Relaxed structures from a DFT study of Zr on Si's site in SiO2 (P3221)

They can include metastable forms and reference structures, such as a clean host or a free molecule. Learned potentials proposed many of the starting structures, and made any amorphous part.

A periodic cell (O48Si23Zr), relaxed in r2SCAN:
72
Lattice="-4.9196 -8.521 0 -9.8392 0 0 0 0 -10.8317" pbc="T T T"
Si -13.423 -6.217 -10.823
Si -6.11 -1.966 -10.794
O -11.917 -5.955 -10.299
O -9.515 -2.008 -10.344
O -6.986 -5.968 -10.171
O -4.651 -1.697 -10.161
O -9.439 -6.714 -9.69
O -2.188 -2.547 -9.727
O -4.517 -6.675 -9.573
O -7.083 -2.546 -9.63
Si -10.94 -6.546 -9.147
Si -8.615 -2.51 -9.106
Si -6.004 -6.44 -8.968
Si -3.612 -2.229 -9.043
O -11.481 -7.983 -8.69
O -9.093 -3.935 -8.512
O -4.155 -3.581 -8.358
O -6.497 -7.844 -8.344
O -8.818 -1.473 -7.897
O -3.458 -1.107 -7.9
O -10.97 -5.567 -7.844
O -5.995 -5.316 -7.8
Si -10.013 -4.404 -7.256
Si -5.098 -4.128 -7.168
Zr -7.728 -0.01 -7.211
Si -2.509 -0.006 -7.215
O -10.907 -3.214 -6.624
O -6.053 -2.962 -6.579
O -8.376 -7.421 -6.537
O -13.73 -7.058 -6.54
O -9.07 -4.95 -6.065
O -1.583 -0.689 -6.081
O -4.179 -4.6 -5.913
O -6.551 -0.541 -5.735
Si -10.915 -2.088 -5.459
Si -8.528 -6.306 -5.386
Si -3.691 -6.025 -5.327
Si -6.01 -1.979 -5.279
O -9.423 -1.847 -4.864
O -11.999 -5.991 -4.803
O -7.102 -5.999 -4.701
O -4.504 -1.817 -4.746
O -9.566 -6.841 -4.269
O -2.05 -2.559 -4.248
O -4.589 -6.534 -4.09
O -6.985 -2.561 -4.121
Si -11.024 -6.563 -3.636
Si -8.496 -2.3 -3.605
Si -3.503 -2.307 -3.583
Si -6.089 -6.439 -3.525
O -11.595 -7.911 -2.965
O -9.07 -3.672 -2.995
O -6.511 -7.878 -2.94
O -4.085 -3.657 -2.918
O -10.907 -5.47 -2.457
O -8.533 -1.147 -2.466
O -6.091 -5.324 -2.359
O -3.44 -1.156 -2.45
Si -12.53 -8.52 -1.796
Si -9.997 -4.303 -1.835
Si -5.078 -4.215 -1.767
Si -2.53 -0.001 -1.796
O -11.017 -3.195 -1.25
O -8.364 -7.363 -1.154
O -5.994 -3.048 -1.152
O -13.451 -7.365 -1.135
O -9.013 -4.864 -0.677
O -4.159 -4.844 -0.599
O -6.689 -0.614 -0.62
O -1.61 -0.649 -0.638
Si -11.018 -2.094 -0.071
Si -8.434 -6.217 -0.014

A periodic cell (O48Si23Zr, charge +2), relaxed in r2SCAN:
72
Lattice="-4.9196 -8.521 0 -9.8392 0 0 0 0 -10.8317" pbc="T T T"
Si -6.026 -1.957 -10.826
Si -10.814 -1.986 -10.672
O -11.883 -5.706 -10.297
O -4.531 -1.773 -10.265
O -7.018 -6.291 -10.176
O -9.543 -6.85 -9.688
O -9.439 -1.601 -9.71
O -4.41 -6.704 -9.63
O -6.933 -2.493 -9.559
O -2.059 -2.471 -9.596
Si -11.003 -6.464 -9.15
Si -5.942 -6.443 -9.052
Si -3.532 -2.121 -9.045
Si -8.358 -2.566 -8.9
O -11.868 -7.792 -8.796
O -9.008 -3.938 -8.464
O -6.093 -7.855 -8.203
O -4.053 -3.379 -8.196
O -3.418 -0.813 -8.104
Zr -13.565 -8.2 -8.021
O -5.849 -5.268 -7.998
O -10.917 -5.546 -7.818
O -8.283 -1.706 -7.345
Si -7.366 -8.415 -7.234
Si -9.988 -4.382 -7.206
Si -5 -4.168 -7.174
O -10.838 -3.115 -6.691
O -7.112 -0.991 -6.736
O -8.227 -7.205 -6.649
O -6.169 -3.269 -6.552
O -13.602 -7.173 -6.456
O -1.647 -0.671 -6.096
O -9.051 -4.847 -5.987
O -4.123 -4.725 -5.95
Si -6.333 -2.053 -5.548
Si -1.309 -2.116 -5.453
Si -8.452 -6.215 -5.375
Si -3.618 -6.083 -5.248
O -4.931 -1.577 -4.89
O -11.94 -5.961 -4.735
O -7.018 -5.974 -4.693
O -2.554 -2.663 -4.611
O -9.891 -1.847 -4.507
O -7.343 -2.317 -4.376
O -9.493 -6.803 -4.285
O -4.551 -6.587 -4.041
Si -3.87 -2.238 -3.79
Si -10.925 -6.504 -3.588
Si -6.07 -6.51 -3.497
Si -8.691 -2.215 -3.516
O -4.495 -3.573 -3.12
O -6.544 -7.954 -2.97
O -11.483 -7.894 -2.971
O -8.925 -3.665 -2.875
O -3.456 -1.251 -2.578
O -10.825 -5.392 -2.403
O -8.515 -1.078 -2.382
O -6.129 -5.46 -2.269
Si -12.426 -8.481 -1.8
Si -5.213 -4.218 -1.82
Si -2.522 -0.155 -1.843
Si -9.805 -4.34 -1.713
O -13.294 -7.277 -1.15
O -8.439 -7.633 -1.122
O -6.125 -3.094 -1.123
O -10.52 -3.169 -0.865
O -8.839 -5.066 -0.663
O -4.166 -4.763 -0.686
O -1.514 -0.722 -0.676
O -6.611 -0.592 -0.603
Si -13.317 -6.08 -0.092
Si -8.483 -6.478 -0.015

A periodic cell (O48Si23Zr, charge -2), relaxed in r2SCAN:
72
Lattice="-4.9196 -8.521 0 -9.8392 0 0 0 0 -10.8317" pbc="T T T"
Si -8.663 -6.242 -10.721
Si -6.068 -1.783 -10.495
O -9.499 -1.943 -10.407
O -12.08 -5.838 -10.256
O -4.396 -1.898 -10.339
O -7.173 -6.066 -10.113
O -7.172 -2.898 -9.887
O -4.66 -6.771 -9.682
O -9.698 -6.627 -9.568
O -2.053 -2.553 -9.607
Si -8.571 -2.519 -9.194
Si -11.25 -6.5 -8.963
Si -6.093 -6.505 -8.995
Si -3.549 -2.283 -9.035
O -6.139 -0.94 -8.98
O -9.151 -3.884 -8.538
O -6.545 -7.893 -8.315
O -4.135 -3.618 -8.34
O -8.678 -1.415 -8.034
O -6.01 -5.367 -7.85
O -11.171 -5.292 -7.819
O -3.43 -1.183 -7.846
Zr -7.241 -0.129 -7.585
Si -10.064 -4.284 -7.273
Si -5.078 -4.226 -7.184
Si -2.55 -0.024 -7.173
O -13.495 -7.355 -6.602
O -10.831 -3.04 -6.585
O -8.437 -7.418 -6.545
O -6.038 -3.111 -6.514
O -9.123 -4.932 -6.113
O -4.158 -4.825 -6.005
O -1.641 -0.598 -5.962
O -6.297 -0.556 -5.874
Si -3.668 -6.275 -5.451
Si -8.56 -6.269 -5.42
Si -10.867 -1.975 -5.386
Si -5.947 -2.004 -5.32
O -12.038 -6.051 -4.782
O -4.436 -1.981 -4.764
O -9.397 -1.738 -4.773
O -7.129 -5.971 -4.744
O -9.56 -6.78 -4.263
O -4.66 -6.651 -4.204
O -1.966 -2.518 -4.177
O -6.966 -2.467 -4.138
Si -11.029 -6.541 -3.635
Si -8.446 -2.22 -3.55
Si -6.086 -6.307 -3.546
Si -3.436 -2.274 -3.545
O -11.512 -7.892 -2.914
O -9.034 -3.593 -2.932
O -6.576 -7.608 -2.726
O -3.924 -3.566 -2.739
O -3.43 -0.987 -2.575
O -10.92 -5.385 -2.514
O -6.047 -5.045 -2.548
O -8.475 -1.081 -2.411
Si -10.02 -4.249 -1.826
Si -12.465 -8.464 -1.73
Si -7.537 -8.422 -1.72
Si -5.125 -3.989 -1.713
O -13.434 -7.265 -1.21
O -11.052 -3.148 -1.244
O -5.951 -2.757 -1.16
O -8.579 -7.423 -1.008
O -9.112 -4.889 -0.656
O -1.704 -0.64 -0.609
O -4.387 -4.824 -0.54
O -6.679 -0.485 -0.513
Si -3.699 -6.17 -0.016
Si -11.02 -2.061 -0.042

A periodic cell (O48Si23Zr, charge -4), relaxed in r2SCAN:
72
Lattice="-4.9196 -8.521 0 -9.8392 0 0 0 0 -10.8317" pbc="T T T"
Si -8.463 -6.411 -10.807
Si -6.039 -2.13 -10.808
O -11.874 -5.957 -10.273
O -9.459 -2.057 -10.337
O -7.027 -6.062 -10.151
O -4.565 -1.887 -10.196
O -7.026 -2.857 -9.786
O -2.119 -2.671 -9.783
O -4.523 -6.493 -9.698
O -9.479 -6.833 -9.644
Si -10.971 -6.585 -9.04
Si -5.954 -6.389 -8.98
Si -8.415 -2.267 -9.023
Si -3.505 -2.284 -9.047
O -11.551 -7.95 -8.521
O -9.011 -3.695 -8.393
O -6.327 -7.826 -8.345
O -4.055 -3.541 -8.218
O -3.335 -1.003 -8.093
O -10.879 -5.434 -7.903
O -5.962 -5.255 -7.851
Si -7.427 -8.398 -7.287
Si -10.004 -4.234 -7.248
Si -5.126 -4.071 -7.093
Zr -7.923 -0.258 -7.112
O -8.384 -7.168 -6.863
O -13.573 -6.903 -6.772
O -10.994 -3.136 -6.644
O -6.137 -2.996 -6.559
O -9.48 -1.215 -6.425
O -9.119 -4.842 -6.019
O -1.891 -0.458 -5.949
O -4.276 -4.611 -5.833
Si -10.828 -1.838 -5.576
Si -8.56 -6.263 -5.519
Si -6.367 -1.552 -5.528
Si -3.661 -6.058 -5.437
O -11.652 -8.25 -5.108
O -4.825 -1.563 -4.872
O -7.12 -6.047 -4.805
O -12.079 -5.849 -4.72
O -2.337 -2.458 -4.659
O -9.523 -6.987 -4.482
O -4.633 -6.726 -4.283
O -7.226 -2.327 -4.293
O -9.939 -1.854 -4.172
Si -11.11 -6.999 -3.998
Si -3.699 -2.19 -3.923
Si -6.086 -6.509 -3.658
Si -8.587 -2.3 -3.465
O -4.181 -3.581 -3.194
O -6.562 -7.866 -2.941
O -8.844 -3.799 -2.895
O -11.394 -8.011 -2.708
O -10.736 -5.705 -2.727
O -3.514 -1.171 -2.635
O -5.997 -5.372 -2.502
O -8.429 -1.263 -2.213
Si -9.934 -4.58 -1.98
Si -4.994 -4.218 -1.98
Si -2.533 -0.165 -1.88
Si -7.482 -0.094 -1.654
O -10.911 -3.475 -1.257
O -5.882 -3.083 -1.272
O -13.37 -7.449 -1.066
O -8.315 -7.646 -1.001
O -3.989 -4.864 -0.87
O -9.009 -5.135 -0.751
O -1.564 -0.939 -0.849
O -6.598 -0.695 -0.437
Si -13.338 -6.184 -0.069
Si -10.899 -2.307 -0.141

A periodic cell (O48Si23Zr, charge -3, atomic moments summing to 0.4 μB), relaxed in r2SCAN:
72
Lattice="-4.9196 -8.521 0 -9.8392 0 0 0 0 -10.8317" pbc="T T T"
Si -3.636 -6.172 -10.82
Si -8.676 -6.237 -10.719
O -9.49 -1.983 -10.451
Si -6.05 -1.808 -10.489
O -4.362 -1.915 -10.363
O -12.023 -5.821 -10.257
O -7.179 -6.042 -10.128
O -7.178 -2.926 -9.921
O -4.674 -6.714 -9.695
O -9.691 -6.622 -9.568
O -2.038 -2.548 -9.6
Si -8.568 -2.532 -9.208
Si -6.097 -6.468 -9.008
Si -3.541 -2.275 -9.037
O -6.106 -1.007 -8.986
Si -11.248 -6.553 -8.894
O -9.139 -3.912 -8.561
O -6.538 -7.866 -8.336
O -4.146 -3.593 -8.328
O -8.691 -1.44 -8.064
O -6.032 -5.335 -7.853
O -11.248 -5.205 -7.873
O -3.4 -1.173 -7.853
Zr -7.202 -0.099 -7.605
Si -10.087 -4.287 -7.312
Si -5.092 -4.205 -7.176
Si -2.519 -0.013 -7.186
O -13.542 -7.388 -6.585
O -10.803 -3.028 -6.59
O -8.386 -7.419 -6.529
O -6.04 -3.086 -6.497
O -9.153 -4.948 -6.144
O -4.178 -4.833 -6.008
O -1.603 -0.588 -5.98
O -6.334 -0.521 -5.764
Si -3.691 -6.295 -5.463
Si -8.577 -6.266 -5.431
Si -10.838 -1.964 -5.398
Si -5.96 -1.974 -5.297
O -12.066 -6.055 -4.782
O -4.43 -1.984 -4.77
O -9.377 -1.73 -4.766
O -7.16 -5.939 -4.724
O -9.573 -6.782 -4.273
O -4.683 -6.647 -4.203
O -1.953 -2.496 -4.192
O -6.954 -2.505 -4.109
Si -11.045 -6.551 -3.652
Si -3.427 -2.277 -3.558
Si -6.104 -6.303 -3.545
Si -8.434 -2.223 -3.542
O -11.506 -7.892 -2.904
O -9.053 -3.586 -2.934
O -3.912 -3.579 -2.767
O -6.59 -7.615 -2.737
O -3.428 -0.999 -2.573
O -10.933 -5.382 -2.543
O -6.04 -5.059 -2.531
O -8.464 -1.082 -2.406
Si -10.04 -4.255 -1.835
Si -12.447 -8.472 -1.714
Si -7.539 -8.429 -1.718
Si -5.09 -4.009 -1.714
O -11.081 -3.16 -1.256
O -13.412 -7.285 -1.18
O -5.923 -2.787 -1.16
O -8.573 -7.426 -1.007
O -9.116 -4.897 -0.687
O -4.32 -4.835 -0.566
O -1.697 -0.65 -0.616
O -6.636 -0.517 -0.534
Si -11.018 -2.076 -0.049

A periodic cell (O48Si23Zr, charge -1, atomic moments summing to 0.6 μB), relaxed in r2SCAN:
72
Lattice="-4.9196 -8.521 0 -9.8392 0 0 0 0 -10.8317" pbc="T T T"
Si -13.408 -6.252 -10.789
Si -6.109 -1.957 -10.761
O -9.487 -2.114 -10.511
O -11.909 -6.055 -10.235
O -6.972 -5.938 -10.211
O -4.625 -1.726 -10.171
O -9.395 -6.663 -9.677
O -2.162 -2.551 -9.744
O -4.542 -6.669 -9.565
O -7.101 -2.505 -9.606
Si -10.903 -6.663 -9.095
Si -8.662 -2.403 -9.147
Si -6.025 -6.416 -8.977
Si -3.588 -2.241 -9.046
O -11.26 -8.163 -8.706
O -9.104 -3.821 -8.487
O -6.547 -7.805 -8.356
O -4.11 -3.596 -8.349
O -8.993 -1.208 -8.165
O -3.443 -1.109 -7.918
O -10.909 -5.608 -7.838
O -6.016 -5.275 -7.828
Si -10 -4.399 -7.268
Si -5.084 -4.127 -7.166
Zr -7.687 -0.006 -7.224
Si -2.515 -0.002 -7.218
O -10.934 -3.249 -6.61
O -5.992 -2.92 -6.594
O -8.361 -7.414 -6.52
O -13.901 -7.311 -6.291
O -9.027 -4.928 -6.084
O -1.631 -0.72 -6.078
O -4.19 -4.705 -5.946
O -6.348 -0.369 -5.736
Si -10.945 -2.109 -5.46
Si -8.507 -6.284 -5.389
Si -3.74 -6.125 -5.295
Si -5.984 -1.864 -5.338
O -9.46 -1.856 -4.872
O -12.02 -6.022 -4.834
O -4.477 -1.86 -4.755
O -7.082 -5.979 -4.686
O -9.546 -6.801 -4.268
O -2.052 -2.588 -4.226
O -6.989 -2.469 -4.196
O -4.566 -6.427 -3.935
Si -11.029 -6.567 -3.678
Si -8.49 -2.269 -3.645
Si -3.511 -2.33 -3.575
Si -6.098 -6.407 -3.477
O -11.58 -7.896 -2.955
O -9.036 -3.646 -3.004
O -6.53 -7.863 -2.938
O -4.109 -3.659 -2.883
O -10.911 -5.451 -2.515
O -3.45 -1.159 -2.455
O -8.534 -1.122 -2.498
O -6.146 -5.313 -2.288
Si -10.005 -4.292 -1.882
Si -7.6 0 -1.802
Si -2.544 -0.002 -1.8
Si -5.081 -4.231 -1.722
O -11.077 -3.214 -1.319
O -13.45 -7.395 -1.108
O -8.372 -7.365 -1.15
O -5.989 -3.07 -1.095
O -9.035 -4.867 -0.72
O -1.617 -0.663 -0.656
O -4.118 -4.874 -0.594
O -6.664 -0.629 -0.649
Si -11.022 -2.124 -0.126
Si -8.433 -6.194 -0.028

A periodic cell (O48Si23Zr, charge -1, atomic moments summing to 0.6 μB), relaxed in r2SCAN:
72
Lattice="-4.9196 -8.521 0 -9.8392 0 0 0 0 -10.8317" pbc="T T T"
Si -13.436 -6.278 -10.79
Si -6.107 -1.965 -10.773
O -9.509 -2.024 -10.438
O -11.938 -6.11 -10.225
O -7.012 -5.963 -10.205
O -4.621 -1.747 -10.181
O -9.441 -6.66 -9.661
O -2.168 -2.558 -9.71
O -4.585 -6.702 -9.58
O -7.104 -2.543 -9.638
Si -10.954 -6.719 -9.056
Si -8.644 -2.431 -9.128
Si -6.06 -6.434 -8.977
Si -3.606 -2.252 -9.033
O -11.171 -8.277 -8.731
O -9.127 -3.857 -8.523
O -6.572 -7.822 -8.341
O -4.139 -3.606 -8.343
O -8.889 -1.301 -8.046
O -3.472 -1.125 -7.897
O -10.905 -5.645 -7.804
O -6.041 -5.289 -7.832
Zr -12.585 -8.452 -7.269
Si -9.999 -4.419 -7.277
Si -5.119 -4.136 -7.166
Si -2.54 -0.017 -7.203
O -10.927 -3.263 -6.615
O -6.037 -2.929 -6.601
O -8.387 -7.44 -6.488
O -13.909 -7.264 -6.34
O -9.003 -4.925 -6.099
O -1.633 -0.732 -6.079
O -4.237 -4.685 -5.923
O -6.434 -0.421 -5.741
Si -10.943 -2.123 -5.466
Si -8.521 -6.284 -5.381
Si -3.767 -6.112 -5.301
Si -6.006 -1.895 -5.331
O -9.46 -1.872 -4.875
O -12.049 -6.008 -4.828
O -4.497 -1.858 -4.759
O -7.098 -5.994 -4.674
O -9.581 -6.768 -4.263
O -2.062 -2.592 -4.235
O -6.996 -2.511 -4.185
O -4.588 -6.47 -3.951
Si -11.061 -6.541 -3.664
Si -8.498 -2.291 -3.642
Si -3.521 -2.335 -3.582
Si -6.111 -6.424 -3.469
O -11.6 -7.882 -2.954
O -9.059 -3.66 -3
O -6.554 -7.87 -2.912
O -4.103 -3.673 -2.893
O -10.956 -5.428 -2.498
O -3.467 -1.167 -2.458
O -8.533 -1.139 -2.502
O -6.142 -5.32 -2.292
Si -10.023 -4.286 -1.865
Si -7.611 -0.008 -1.805
Si -2.583 -0.004 -1.783
Si -5.077 -4.239 -1.728
O -11.058 -3.185 -1.283
O -13.48 -7.42 -1.112
O -8.424 -7.371 -1.145
O -5.982 -3.069 -1.115
O -9.055 -4.867 -0.709
O -6.667 -0.635 -0.657
O -4.123 -4.89 -0.595
O -1.668 -0.656 -0.624
Si -11.034 -2.1 -0.086
Si -8.482 -6.207 -0.011

A periodic cell (O108Si53Zr), relaxed in r2SCAN:
162
Lattice="7.3794 -4.2605 -10.8317 0 8.521 -10.8317 7.3794 4.2605 10.8317" pbc="T T T"
O 8.413 5.701 -17.346
O 5.788 3.593 -16.923
Si 6.303 2.2 -16.298
O 7.791 2.43 -15.691
O 7.706 6.237 -14.895
Si 11.114 6.297 -14.477
Si 8.727 1.958 -14.444
Si 6.199 6.349 -14.342
O 8.124 0.612 -13.801
O 5.727 4.929 -13.751
O 10.584 4.919 -13.834
O 8.745 3.124 -13.323
O 11.185 7.406 -13.3
O 6.187 7.469 -13.178
Si 9.672 4.275 -12.67
Si 7.184 -0.002 -12.64
Si 4.779 4.264 -12.625
O 6.251 1.143 -11.994
O 3.807 5.374 -11.98
O 8.738 5.405 -11.998
O 8.124 -0.615 -11.478
O 10.619 3.647 -11.519
O 5.707 3.652 -11.454
O 13.107 7.845 -11.528
O 8.157 7.917 -11.463
O 3.2 7.857 -11.441
Si 6.221 2.262 -10.825
Si 3.734 6.48 -10.8
Si 8.676 6.524 -10.834
O 7.698 2.48 -10.219
O 5.188 6.729 -10.152
O 10.135 6.762 -10.19
O 10.16 1.756 -9.711
O 7.668 6.008 -9.681
O 12.609 5.987 -9.723
O 7.789 -2.436 -9.591
O 5.229 1.783 -9.645
O 2.744 5.942 -9.633
Si 8.71 2.004 -9.053
Si 1.207 6.018 -9.137
Si 11.171 6.265 -9.053
Si 6.302 -2.206 -8.982
Si 3.768 2.016 -9.002
Si 6.224 6.249 -9.009
O 3.28 9.138 -8.649
O 8.186 0.64 -8.371
O 10.665 4.886 -8.394
O 8.205 9.135 -8.391
O 13.168 9.182 -8.356
O 5.71 4.875 -8.34
O 8.776 3.137 -7.904
O 1.03 7.075 -7.939
O 6.325 7.381 -7.862
O 11.288 7.399 -7.908
O 6.322 -1.081 -7.818
O 3.828 3.13 -7.831
Si 7.214 0.11 -7.193
Si 4.745 4.287 -7.185
Si 9.719 4.263 -7.245
Zr 2.115 8.517 -7.225
Si 7.268 8.517 -7.222
Si 12.224 8.519 -7.223
O 6.243 1.279 -6.65
O 11.206 1.122 -6.612
O 13.703 5.335 -6.628
O 3.794 5.44 -6.574
O 8.791 5.415 -6.608
O 6.326 9.655 -6.582
O 11.29 9.64 -6.537
O 3.282 -0.632 -6.051
O 0.808 3.614 -6.073
O 10.639 3.628 -6.08
O 8.202 7.898 -6.051
O 5.65 3.713 -5.972
O 8.093 -0.348 -5.906
O 3.283 7.896 -5.801
Si 3.791 -2.009 -5.391
Si 1.333 2.25 -5.392
Si 11.15 2.237 -5.443
Si 6.205 2.311 -5.401
Si 8.758 6.517 -5.428
Si 8.588 -1.767 -5.312
Si 3.823 6.468 -5.317
O 10.123 -1.69 -4.812
O 7.673 2.526 -4.766
O 12.612 2.468 -4.804
O 5.332 6.638 -4.792
O 10.236 6.742 -4.82
O 5.228 -1.729 -4.719
O 2.785 2.495 -4.737
O 10.14 1.745 -4.28
O 12.693 5.996 -4.269
O 5.189 10.308 -4.293
O 10.135 10.273 -4.255
O 5.236 1.735 -4.24
O 7.805 5.976 -4.238
O 2.842 5.913 -4.147
Si 3.787 1.981 -3.573
Si 8.69 2.002 -3.621
Si 13.603 1.993 -3.621
Si 6.328 6.158 -3.623
Si 11.224 6.241 -3.638
Si 8.675 10.514 -3.611
O 8.162 0.621 -2.967
O 13.091 0.602 -2.991
O 5.786 4.779 -2.997
O 10.686 4.871 -2.977
O 8.154 9.124 -2.979
O 3.246 0.606 -2.926
O 8.809 3.115 -2.452
O 13.63 3.113 -2.454
O 6.349 7.269 -2.456
O 11.274 7.368 -2.481
O 3.882 3.092 -2.402
O 8.738 11.636 -2.45
Si 2.294 -0.018 -1.777
Si 7.223 0.048 -1.779
Si 12.16 -0.008 -1.822
Si 4.824 4.258 -1.807
Si 9.748 4.258 -1.807
Si 7.22 8.468 -1.834
O 6.181 9.565 -1.265
O 6.349 1.245 -1.159
O 3.885 5.425 -1.212
O 8.812 5.403 -1.163
O 1.368 1.136 -1.127
O 11.275 1.148 -1.134
O 10.681 3.643 -0.635
O 5.785 3.734 -0.617
O 8.158 7.895 -0.644
Si 6.198 10.686 -0.103
Si 1.347 2.299 -0.003
Si 11.222 2.273 0.024
Si 6.327 2.355 0.009
Si 3.784 6.535 -0.04
Si 8.688 6.514 0.008
O 7.707 10.793 0.443
O 2.841 2.605 0.534
O 7.803 2.535 0.626
O 5.231 6.784 0.631
O 12.691 2.519 0.654
O 10.136 6.772 0.67
O 7.668 5.987 1.149
O 10.236 1.77 1.207
O 5.33 1.875 1.176
Si 3.821 2.046 1.702
Si 8.758 1.995 1.816
Si 6.202 6.203 1.788
O 8.094 8.86 2.292
O 5.647 4.8 2.358
O 10.637 4.885 2.465
O 3.793 3.072 2.962
O 8.79 3.099 2.994
O 6.244 7.233 3.039
Si 4.744 4.226 3.571
Si 9.717 4.251 3.631
Si 7.215 8.403 3.579
O 8.775 5.377 4.291
O 5.71 3.639 4.726
Si 6.224 2.266 5.395
O 7.669 2.508 6.066
O 7.702 6.035 6.608

A periodic cell (O108Si53Zr, charge -2), relaxed in r2SCAN:
162
Lattice="7.3794 -4.2605 -10.8317 0 8.521 -10.8317 7.3794 4.2605 10.8317" pbc="T T T"
O 8.675 5.479 -17.545
O 5.768 3.651 -16.928
Si 6.298 2.282 -16.265
O 7.784 2.483 -15.671
O 7.728 6.054 -15.103
Si 8.749 2.01 -14.464
Si 11.119 6.288 -14.514
Si 6.282 6.298 -14.437
O 8.178 0.641 -13.824
O 10.61 4.928 -13.815
O 5.794 4.951 -13.715
O 11.161 7.448 -13.378
O 6.342 7.495 -13.359
O 8.765 3.136 -13.302
Si 7.225 0.066 -12.652
Si 9.69 4.289 -12.659
Si 4.744 4.465 -12.559
O 6.3 1.235 -12.04
O 8.751 5.413 -11.989
O 3.864 5.635 -11.972
O 8.136 -0.551 -11.478
O 10.643 3.666 -11.508
O 13.021 7.857 -11.543
O 5.638 3.706 -11.423
O 3.177 7.945 -11.429
O 8.117 7.886 -11.407
Si 6.197 2.326 -10.846
Si 8.692 6.508 -10.801
Si 3.745 6.665 -10.52
O 5.423 6.544 -10.346
O 7.658 2.55 -10.191
O 10.177 6.787 -10.223
O 2.602 5.588 -9.897
O 7.711 -2.473 -9.729
O 5.212 1.748 -9.696
O 10.12 1.793 -9.723
O 12.6 5.988 -9.717
O 7.805 5.953 -9.573
Si 1.209 6.001 -9.216
Si 6.27 -2.241 -9.055
Si 11.165 6.27 -9.054
Si 3.77 2.011 -9.026
Si 8.675 2.03 -9.05
Si 6.284 6.207 -9.045
O 3.659 7.547 -9.037
O 8.156 0.655 -8.398
O 10.632 4.895 -8.403
O 13.104 9.162 -8.426
O 5.751 4.855 -8.329
O 8.246 9.114 -8.322
O 1.128 7.105 -8.055
O 6.317 -1.122 -7.89
O 8.771 3.139 -7.873
O 6.368 7.342 -7.885
O 11.266 7.383 -7.889
O 3.871 3.09 -7.832
Zr 2.596 8.386 -7.632
Si 7.238 0.023 -7.225
Si 4.786 4.255 -7.191
Si 9.701 4.287 -7.234
Si 7.255 8.487 -7.204
Si 12.203 8.53 -7.247
O 6.272 1.165 -6.607
O 11.274 1.214 -6.583
O 8.787 5.437 -6.578
O 13.664 5.373 -6.554
O 6.303 9.632 -6.586
O 11.25 9.656 -6.587
O 3.817 5.357 -6.534
O 3.295 -0.619 -6.066
O 0.809 3.645 -6.107
O 10.628 3.685 -6.054
O 8.144 -0.541 -6.023
O 5.72 3.645 -6.014
O 8.15 7.89 -5.989
O 3.517 7.919 -5.918
Si 8.674 -2.007 -5.522
Si 3.793 -2.011 -5.415
Si 6.235 2.247 -5.408
Si 1.331 2.286 -5.416
Si 11.175 2.31 -5.416
Si 3.883 6.48 -5.359
Si 8.761 6.528 -5.386
O 10.151 -1.763 -4.873
O 5.243 -1.784 -4.77
O 2.784 2.522 -4.759
O 7.702 2.453 -4.77
O 12.623 2.579 -4.763
O 5.391 6.515 -4.788
O 10.238 6.803 -4.803
O 5.227 10.301 -4.262
O 10.13 10.279 -4.283
O 5.238 1.743 -4.242
O 10.179 1.794 -4.249
O 2.862 6.012 -4.18
O 7.855 5.955 -4.171
O 12.693 6.136 -4.209
Si 3.783 1.996 -3.593
Si 8.728 2.05 -3.588
Si 13.616 2.054 -3.605
Si 6.363 6.128 -3.578
Si 11.229 6.407 -3.576
Si 8.681 10.544 -3.622
O 3.26 0.618 -2.963
O 13.078 0.67 -2.981
O 8.138 9.17 -2.969
O 5.86 4.767 -2.885
O 10.715 5.039 -2.883
O 8.243 0.735 -2.807
O 8.813 3.264 -2.529
O 6.337 7.305 -2.479
O 11.226 7.574 -2.472
O 8.732 11.693 -2.5
O 3.871 3.129 -2.442
O 13.664 3.175 -2.445
Si 12.113 0.023 -1.855
Si 2.311 0.008 -1.787
Si 4.821 4.237 -1.76
Si 9.731 4.364 -1.798
Si 7.188 8.513 -1.839
Si 7.231 0.05 -1.743
O 6.117 9.588 -1.286
O 1.361 1.214 -1.245
O 11.208 1.173 -1.174
O 3.904 5.441 -1.196
O 6.262 1.153 -1.08
O 8.756 5.454 -1.122
O 5.695 3.644 -0.55
O 10.627 3.672 -0.64
O 8.099 7.934 -0.637
Si 1.34 2.317 -0.059
Si 6.161 10.71 -0.117
Si 11.155 2.288 -0.004
Si 3.782 6.547 -0.024
Si 8.667 6.586 0.034
Si 6.171 2.25 0.115
O 7.66 10.832 0.397
O 2.802 2.602 0.534
O 12.62 2.519 0.624
O 7.668 2.462 0.703
O 5.217 6.796 0.668
O 10.131 6.791 0.667
O 10.157 1.784 1.164
O 7.674 6.079 1.205
O 5.175 1.812 1.281
Si 8.704 1.985 1.839
Si 6.201 6.259 1.836
Si 3.616 1.985 1.865
O 7.953 8.905 2.266
O 5.726 4.841 2.414
O 10.616 4.882 2.436
O 3.709 3.282 2.903
O 8.778 3.107 3
O 6.179 7.284 3.091
Si 4.744 4.278 3.573
Si 9.715 4.259 3.623
Si 7.165 8.466 3.594
O 8.783 5.393 4.286
O 5.676 3.614 4.724
Si 6.22 2.252 5.387
O 7.68 2.501 6.026
O 7.692 6.075 6.581
